NbZrGe2O8 (P-4m2)

NbZrGe2O8 was built from HfZrTi2O8 (P-4m2; itself made from HfO2 by substitution) by replacing Hf by Nb, then replacing Ti by Ge.

Method
VASP relaxed the cell in PBEsol, with PBE PAW potentials (O, Ge_d, Zr_sv, Nb_sv), a 520 eV cutoff, Gaussian smearing of 0.1 eV. A copy was also relaxed with the machine-learned potential MACE-MPA-0.

Computing times, on virtual CPUs of a shared server
Method | k-points | One run
PBEsol (VASP) | 9×9×3 | 2.9 min on 1 CPU
MACE-MPA-0 | n/a | under 1 s on 1 CPU
One run is the wall time to compute the 12-atom cell from scratch, at fixed geometry with those k-points, plus any analysis of its bands, orbitals and charges, which differs between methods.

A machine-learned potential finds that this structure, once disturbed, distorts and gains at least 101 meV per atom. The density of states is a broadened average over interpolated bands, and can be 20% or more from the value at the Fermi level itself. The orbitals' densities at the program's own Fermi level add up to more than the PBEsol density of states. Two such values in three are over 10% too low, and some by half.

Structure
The crystal is tetragonal (P-4m2). Its primitive cell in POSCAR format:
NbZrGe2O8
1.0
3.46 0 0
0 3.46 0
0 0 10.543
O Ge Zr Nb
8 2 1 1
Direct
0 0.5 0.3378
0.5 0 0.4199
0.5 0 0.1693
0 0.5 0.0948
0 0.5 0.8307
0.5 0 0.9052
0.5 0 0.6622
0 0.5 0.5801
0.5 0.5 0.2443
0.5 0.5 0.7557
0 0 0
0 0 0.5

Stability
At 0 K, MACE-MPA-0 finds it unstable, with imaginary vibration at the zone centre (down to 103i cm⁻¹).

Properties
Property | PBEsol | MACE-MPA-0
Formation energy (eV/atom) | −2.251 | −2.273
Volume per atom (Å³) | 10.52 | 10.86
Density of states within 0.4 eV of E_F (states/eV per atom) | 0.17 | n/a

It has no band gap in PBEsol, and the states at the Fermi level are mainly Nb d, O p and Ge s.